Relaxed structures: TiZn

One point defect at a time was put into TiZn: Ti vacancy; Zn-on-Ti antisite. The perfect cell has 32 atoms. Its lattice was held, and the atoms relaxed.

TiZn (Pm-3m), relaxed in r2SCAN (VASP):
{"group": "Pm-3m", "cell": {"a": 3.124}, "sites": [["Ti", "1a", 0, 0, 0], ["Zn", "1b", 0.5, 0.5, 0.5]]}

A neutral Ti vacancy in TiZn (Pm-3m), 32-atom cell, relaxed in r2SCAN (VASP):
{"group": "Fm-3m", "cell": {"a": 12.496}, "sites": [["Ti", "4b", 0, 0, 0.5], ["Ti", "8c", 0.25, 0.25, 0.25], ["Ti", "24d", 0, 0.25, 0.25], ["Ti", "24e", 0, 0, 0.2534], ["Zn", "32f", 0.1174, 0.1174, 0.1174], ["Zn", "32f", 0.126, 0.126, 0.374]]}

A neutral Zn-on-Ti antisite in TiZn (Pm-3m), 32-atom cell, relaxed in r2SCAN (VASP):
{"group": "Fm-3m", "cell": {"a": 12.496}, "sites": [["Ti", "4b", 0, 0, 0.5], ["Ti", "8c", 0.25, 0.25, 0.25], ["Ti", "24d", 0, 0.25, 0.25], ["Ti", "24e", 0, 0, 0.2477], ["Zn", "4a", 0, 0, 0], ["Zn", "32f", 0.1231, 0.1231, 0.1231], ["Zn", "32f", 0.124, 0.124, 0.376]]}

A neutral Zn-on-Ti antisite in TiZn (Pm-3m), 32-atom cell, relaxed in PBEsol (GPAW):
{"group": "Fm-3m", "cell": {"a": 12.394}, "sites": [["Ti", "4b", 0, 0, 0.5], ["Ti", "8c", 0.25, 0.25, 0.25], ["Ti", "24d", 0, 0.25, 0.25], ["Ti", "24e", 0, 0, 0.2474], ["Zn", "4a", 0, 0, 0], ["Zn", "32f", 0.1232, 0.1232, 0.1232], ["Zn", "32f", 0.124, 0.124, 0.376]]}
